Computed properties of C9H8BrNS (P-1)

This crystal was modelled from C9H8BrNO (P-1) by replacing O by S.

The geometry is from rVV10 (our DFT code, 420 eV cutoff) under symmetry constraints. Single-point runs followed with the hybrid HSE06+D3(BJ) (our DFT code).

Computing times, on virtual CPUs of a shared AMD EPYC server
Method | k-points | One run
rVV10 (our DFT code) | 4×3×3 | 54 s on 1 CPU
TASK (VASP) | 4×3×3 | not given
r2SCAN+D3(BJ) (GPAW) | 4×3×3 | not given
CAM-B3LYP (our DFT code) | 2×2×2 | 1.9 min on 1 CPU
HSE06+D3(BJ) (our DFT code) | 2×2×2 | 81 s on 1 CPU
One run is the wall time to compute the 40-atom cell from scratch, at fixed geometry with those k-points, plus any analysis of its bands, orbitals and charges, which differs between methods. Semilocal runs correct the energies, forces and stresses of HSE06+D3(BJ) (our DFT code) for a coarse k-mesh, and a single run's time leaves them out.

The formation energy's elemental references include the Br2 molecule, diamond-cubic C and the S8 molecule. The HSE06+D3(BJ) k-mesh is coarse, which can put its gap about 0.05 eV off.

Triclinic, P-1 (No. 2), with a = 7.395 Å, b = 7.917 Å, c = 9.437 Å, α = 67.3°, β = 67.7°, γ = 67.8°
H 2i (0.658, 0.270, 0.489), 2i (0.151, 0.158, 0.470), 2i (0.064, 0.864, 0.363), 2i (0.283, 0.286, 0.593), 2i (0.027, 0.347, 0.707), 2i (0.111, 0.113, 0.939), 2i (0.503, 0.132, 0.826), 2i (0.649, 0.364, 0.021)
C 2i (0.551, 0.364, 0.273), 2i (0.670, 0.243, 0.381), 2i (0.794, 0.085, 0.327), 2i (0.101, 0.116, 0.601), 2i (0.156, 0.228, 0.677), 2i (0.218, 0.078, 0.829), 2i (0.435, 0.028, 0.832), 2i (0.474, 0.158, 0.154), 2i (0.613, 0.267, 0.142)
N 2i (0.790, 0.105, 0.178)
S 2i (0.372, 0.569, 0.280)
Br 2i (0.204, 0.284, 0.137)

At 0 K, rVV10 finds no imaginary vibration at the zone centre.

Property | Method and value
Band gap (eV) | rVV10 gives 1.83, HSE06+D3(BJ) gives 2.91
Formation energy (eV/atom) | rVV10 gives −0.018
Volume per atom (Å³) | rVV10 gives 11.34
Bulk modulus (GPa) | rVV10 gives 8

In rVV10 the gap is indirect; the valence edge is mainly S p; the conduction edge is mainly C p and S p. CAM-B3LYP typically makes a semiconductor's gap 2.5 eV too wide. The hybrid CAM-B3LYP in our DFT code disagrees on the band gap, giving 5.87 eV. The machine-learned potential MACE-MPA-0+D3(BJ) has no result, as it relaxes the crystal to another structure.